Relaxed structures: LiZnPTe4

In LiZnPTe4, a fraction x of the Te atoms was replaced by Se. Every composition used one cell of 7 atoms with 4 of these sites, and the atoms and the lattice relaxed.

LiZnPTe4 (I-4), relaxed in rev-vdW-DF2 (CP2K):
{"group": "I-4", "cell": {"a": 6.524, "c": 10.336}, "sites": [["Li", "2b", 0, 0, 0.5], ["P", "2c", 0, 0.5, 0.25], ["Te", "8g", 0.2374, 0.7483, 0.1372], ["Zn", "2a", 0, 0, 0]]}

LiZnPTe3Se (P1), relaxed in rev-vdW-DF2 (CP2K) (doubtful: the cells may differ in a second way, such as a distortion that only some of them made, so their differences needn't come from the stated change):
7
Lattice="-3.4231 3.2761 5.2351 3.2995 -3.0061 4.9704 3.3075 2.892 -5.0541" pbc="T T T"
Te 1.634 1.436 -1.56
Zn 0.024 5.948 0.062
Li 2.848 2.971 0.456
P 0.041 3.288 2.631
Te 1.381 1.495 3.94
Te 2.002 -1.191 6.015
Se -1.828 1.832 6.684

LiZnPTe2Se2 (C2), relaxed in rev-vdW-DF2 (CP2K):
{"group": "C2", "cell": {"a": 8.879, "b": 9.932, "c": 6.113, "beta": 133.16}, "sites": [["Li", "2a", 0, 0.4657, 0], ["P", "2b", 0, 0.7592, 0.5], ["Se", "4c", 0.2108, 0.8691, 0.9467], ["Te", "4c", 0.2449, 0.6405, 0.4895], ["Zn", "2a", 0, 0.0058, 0]]}

LiZnPTeSe3 (P1), relaxed in rev-vdW-DF2 (CP2K):
7
Lattice="-3.0319 3.1977 4.9149 3.0613 -3.0465 4.8318 3.0232 3.0378 -4.8121" pbc="T T T"
Se 1.632 1.318 -1.274
Li 2.865 3.226 -0.08
Zn 0.026 6.127 0.098
Se 1.465 4.664 1.49
P 0.083 3.203 2.531
Se 1.47 1.756 3.592
Te 1.596 -1.41 6.164

LiZnPSe4 (I-4), relaxed in rev-vdW-DF2 (CP2K):
{"group": "I-4", "cell": {"a": 6.019, "c": 9.577}, "sites": [["Li", "2b", 0, 0, 0.5], ["P", "2c", 0, 0.5, 0.25], ["Se", "8g", 0.2295, 0.7381, 0.1383], ["Zn", "2a", 0, 0, 0]]}
